Relaxed structures: Ga2InP3

In Ga2InP3, one Ga atom in 8 (site 1 of 2) was replaced by Si, Ti or Ge. All runs used one cell of 24 atoms, in which the atoms and the lattice relaxed.

Si substituting for Ga (site 1 of 2) in Ga2InP3 (P3m1), 1 in 8, spin-polarized, relaxed in r2SCAN (VASP):
{"group": "P3m1", "cell": {"a": 7.949, "c": 9.646}, "sites": [["Ga", "1b", "1/3", "2/3", 0.6698], ["Ga", "3d", 0.3349, 0.1675, 0.6778], ["Ga", "3d", 0.5017, 0.0034, 0.9928], ["In", "1c", "2/3", "1/3", 0.3357], ["In", "3d", 0.1648, 0.3296, 0.3302], ["P", "1a", 0, 0, 0.7585], ["P", "1b", "1/3", "2/3", 0.4244], ["P", "1c", "2/3", "1/3", 0.0711], ["P", "3d", 0.001, 0.5005, 0.7489], ["P", "3d", 0.1615, 0.323, 0.0648], ["P", "3d", 0.3317, 0.1658, 0.4341], ["Si", "1a", 0, 0, 0.9946]]}

Si substituting for Ga (site 1 of 2) in Ga2InP3 (P3m1), 1 in 8, spin-polarized, relaxed in PBEsol (VASP):
{"group": "P3m1", "cell": {"a": 7.922, "c": 9.609}, "sites": [["Ga", "1b", "1/3", "2/3", 0.6695], ["Ga", "3d", 0.3349, 0.1675, 0.6785], ["Ga", "3d", 0.5022, 0.0045, 0.993], ["In", "1c", "2/3", "1/3", 0.3359], ["In", "3d", 0.1647, 0.3294, 0.33], ["P", "1a", 0, 0, 0.7573], ["P", "1b", "1/3", "2/3", 0.424], ["P", "1c", "2/3", "1/3", 0.0715], ["P", "3d", 0.0013, 0.5006, 0.7487], ["P", "3d", 0.1619, 0.3237, 0.0647], ["P", "3d", 0.3316, 0.1658, 0.4343], ["Si", "1a", 0, 0, 0.9941]]}

Ti substituting for Ga (site 1 of 2) in Ga2InP3 (P3m1), 1 in 8, spin-polarized, relaxed in r2SCAN (VASP):
{"group": "P3m1", "cell": {"a": 7.957, "c": 9.741}, "sites": [["Ga", "1b", "1/3", "2/3", 0.6751], ["Ga", "3d", 0.0006, 0.5003, 0.9936], ["Ga", "3d", 0.3357, 0.1679, 0.6721], ["In", "1c", "2/3", "1/3", 0.3298], ["In", "3d", 0.1673, 0.3346, "1/3"], ["P", "1a", 0, 0, 0.7451], ["P", "1b", "1/3", "2/3", 0.4342], ["P", "1c", "2/3", "1/3", 0.0686], ["P", "3d", 0.1686, 0.3372, 0.0711], ["P", "3d", 0.3344, 0.1672, 0.4308], ["P", "3d", 0.5, 0.0001, 0.7503], ["Ti", "1a", 0, 0, 0.9934]]}

Ti substituting for Ga (site 1 of 2) in Ga2InP3 (P3m1), 1 in 8, spin-polarized, relaxed in PBEsol (VASP):
{"group": "P3m1", "cell": {"a": 7.928, "c": 9.694}, "sites": [["Ga", "1b", "1/3", "2/3", 0.6752], ["Ga", "3d", 0.0004, 0.5002, 0.994], ["Ga", "3d", 0.3358, 0.1679, 0.6728], ["In", "1c", "2/3", "1/3", 0.3299], ["In", "3d", 0.1671, 0.3343, 0.3327], ["P", "1a", 0, 0, 0.7463], ["P", "1b", "1/3", "2/3", 0.4335], ["P", "1c", "2/3", "1/3", 0.0686], ["P", "3d", 0, 0.5, 0.7502], ["P", "3d", 0.1677, 0.3354, 0.0703], ["P", "3d", 0.3342, 0.1671, 0.4309], ["Ti", "1a", 0, 0, 0.9934]]}

Ge substituting for Ga (site 1 of 2) in Ga2InP3 (P3m1), 1 in 8, spin-polarized, relaxed in r2SCAN (VASP):
{"group": "P3m1", "cell": {"a": 7.979, "c": 9.682}, "sites": [["Ga", "1b", "1/3", "2/3", 0.6735], ["Ga", "3d", 0.3343, 0.1672, 0.6753], ["Ga", "3d", 0.5003, 0.0006, 0.9917], ["Ge", "1a", 0, 0, 0.9982], ["In", "1c", "2/3", "1/3", 0.3335], ["In", "3d", 0.1667, 0.3335, 0.332], ["P", "1a", 0, 0, 0.7515], ["P", "1b", "1/3", "2/3", 0.4307], ["P", "1c", "2/3", "1/3", 0.0695], ["P", "3d", 0.0002, 0.5001, 0.7487], ["P", "3d", 0.17, 0.34, 0.0682], ["P", "3d", 0.3323, 0.1662, 0.4318]]}

Ge substituting for Ga (site 1 of 2) in Ga2InP3 (P3m1), 1 in 8, spin-polarized, relaxed in PBEsol (VASP) (doubtful):
{"group": "P3m1", "cell": {"a": 7.954, "c": 9.649}, "sites": [["Ga", "1b", "1/3", "2/3", 0.6738], ["Ga", "3d", 0.3346, 0.1673, 0.6757], ["Ga", "3d", 0.5009, 0.0017, 0.9917], ["Ge", "1a", 0, 0, 0.9974], ["In", "1c", "2/3", "1/3", 0.3336], ["In", "3d", 0.1666, 0.3331, 0.332], ["P", "1a", 0, 0, 0.7511], ["P", "1b", "1/3", "2/3", 0.4303], ["P", "1c", "2/3", "1/3", 0.0699], ["P", "3d", 0.0005, 0.5003, 0.7483], ["P", "3d", 0.1694, 0.3389, 0.0683], ["P", "3d", 0.3324, 0.1662, 0.432]]}
